Relaxed structures: CuGaSe2

Superlattices of CuGaSe2 and CuGaS2 were built with (001) interfaces. Each has n planes of Se and then n of S, and n was varied. Each stands free: its atoms and lattice relaxed, so the two kinds of layer share one in-plane lattice. The two pure crystals are given unstrained, in the same structure.

CuGaSeS (I212121), 1 + 1 superlattice, relaxed in PBE:
{"group": "I2_12_12_1", "cell": {"a": 5.494, "b": 5.532, "c": 10.968}, "sites": [["Cu", "4c", 0, 0.25, 0.61], ["Ga", "4c", 0, 0.25, 0.1217], ["S", "4b", 0.25, 0.4972, 0], ["Se", "4a", 0.2381, 0, 0.75]]}

CuGaSeS (I212121), 3 + 3 superlattice, relaxed in PBE:
{"group": "I2_12_12_1", "cell": {"a": 5.516, "b": 5.528, "c": 32.826}, "sites": [["Cu", "4c", 0, 0.25, 0.1352], ["Cu", "4c", 0, 0.25, 0.4556], ["Cu", "4c", 0, 0.25, 0.7892], ["Ga", "4c", 0, 0.25, 0.2892], ["Ga", "4c", 0, 0.25, 0.6309], ["Ga", "4c", 0, 0.25, 0.956], ["S", "4a", 0.2497, 0.5, 0.25], ["S", "8d", 0.2481, 0.0019, 0.6716], ["Se", "4b", 0.25, 0.0085, 0.5], ["Se", "8d", 0.2403, 0.4968, 0.0883]]}

CuGaS2 (I-42d), relaxed in PBE:
{"group": "I-42d", "cell": {"a": 5.37, "c": 10.638}, "sites": [["Cu", "4a", 0, 0, 0], ["Ga", "4b", 0, 0, 0.5], ["S", "8d", 0.248, 0.75, 0.125]]}
